Relaxed structures: Pt5PdCu4

Films of Pt5PdCu4 with (110) faces were cut to different thicknesses. Each has the bulk's composition, and bare surfaces. The in-plane lattice was held at the bulk's, and all atoms relaxed.

The (110) surface of Pt5PdCu4 (P4/mmm), 3.9 Å film, relaxed in r2SCAN:
20
Lattice="18.2406 0 0 0 3.8881 0 0 0 14.9329" pbc="T T F"
Pd 0 1.944 6.452
Cu 3.763 1.944 6.483
Cu 7.326 1.944 6.493
Cu 10.914 1.944 6.493
Cu 14.477 1.944 6.483
Pt 1.983 0 6.57
Pt 5.538 0 6.553
Pt 9.12 0 6.558
Pt 12.702 0 6.553
Pt 16.258 0 6.57
Cu 7.326 0 8.44
Cu 10.914 0 8.44
Pt 1.983 1.944 8.363
Pt 5.538 1.944 8.38
Pt 9.12 1.944 8.375
Pt 12.702 1.944 8.38
Pt 16.258 1.944 8.363
Pd 0 0 8.481
Cu 3.763 0 8.45
Cu 14.477 0 8.45

The (110) surface of Pt5PdCu4 (P4/mmm), 3.9 Å film, relaxed in PBEsol:
20
Lattice="18.1378 0 0 0 3.8659 0 0 0 14.9329" pbc="T T F"
Pd 0 1.933 6.481
Cu 3.756 1.933 6.505
Cu 7.304 1.933 6.476
Cu 10.834 1.933 6.476
Cu 14.382 1.933 6.505
Pt 1.968 0 6.575
Pt 5.54 0 6.56
Pt 9.069 0 6.56
Pt 12.597 0 6.56
Pt 16.17 0 6.575
Cu 3.756 0 8.428
Cu 14.382 0 8.428
Pt 1.968 1.933 8.358
Pt 5.54 1.933 8.373
Pt 9.069 1.933 8.373
Pt 12.597 1.933 8.373
Pt 16.17 1.933 8.358
Pd 0 0 8.452
Cu 7.304 0 8.457
Cu 10.834 0 8.457

The (110) surface of Pt5PdCu4 (P4/mmm), 5.8 Å film, relaxed in r2SCAN:
30
Lattice="18.2406 0 0 0 3.8881 0 0 0 16.8659" pbc="T T F"
Pd 0 1.944 6.448
Pt 5.583 0 6.549
Pt 9.12 0 6.54
Pt 12.658 0 6.549
Cu 3.798 1.944 6.537
Cu 7.352 1.944 6.485
Cu 10.888 1.944 6.485
Cu 14.443 1.944 6.537
Pt 2.019 0 6.581
Pt 16.222 0 6.581
Pd 0 0 8.433
Cu 3.805 0 8.433
Cu 7.357 0 8.433
Cu 10.884 0 8.433
Cu 14.436 0 8.433
Pt 1.977 1.944 8.433
Pt 5.598 1.944 8.433
Pt 9.12 1.944 8.433
Pt 12.642 1.944 8.433
Pt 16.264 1.944 8.433
Pt 2.019 0 10.285
Pt 5.583 0 10.317
Pt 9.12 0 10.326
Pt 12.658 0 10.317
Pt 16.222 0 10.285
Cu 3.798 1.944 10.329
Cu 14.443 1.944 10.329
Pd 0 1.944 10.418
Cu 7.352 1.944 10.381
Cu 10.888 1.944 10.381

The (110) surface of Pt5PdCu4 (P4/mmm), 5.8 Å film, relaxed in PBEsol:
30
Lattice="18.1378 0 0 0 3.8659 0 0 0 16.8659" pbc="T T F"
Pd 0 1.933 6.47
Cu 3.765 1.933 6.542
Cu 7.304 1.933 6.498
Cu 10.834 1.933 6.498
Cu 14.373 1.933 6.542
Pt 1.993 0 6.585
Pt 5.541 0 6.558
Pt 9.069 0 6.551
Pt 12.597 0 6.558
Pt 16.145 0 6.585
Pd 0 0 8.433
Cu 3.769 0 8.433
Cu 7.31 0 8.433
Cu 10.828 0 8.433
Cu 14.369 0 8.433
Pt 1.952 1.933 8.433
Pt 5.554 1.933 8.433
Pt 9.069 1.933 8.433
Pt 12.584 1.933 8.433
Pt 16.186 1.933 8.433
Pt 1.993 0 10.281
Pt 5.541 0 10.307
Pt 9.069 0 10.315
Pt 12.597 0 10.307
Pt 16.145 0 10.281
Cu 3.765 1.933 10.324
Cu 14.373 1.933 10.324
Pd 0 1.933 10.396
Cu 7.304 1.933 10.368
Cu 10.834 1.933 10.368
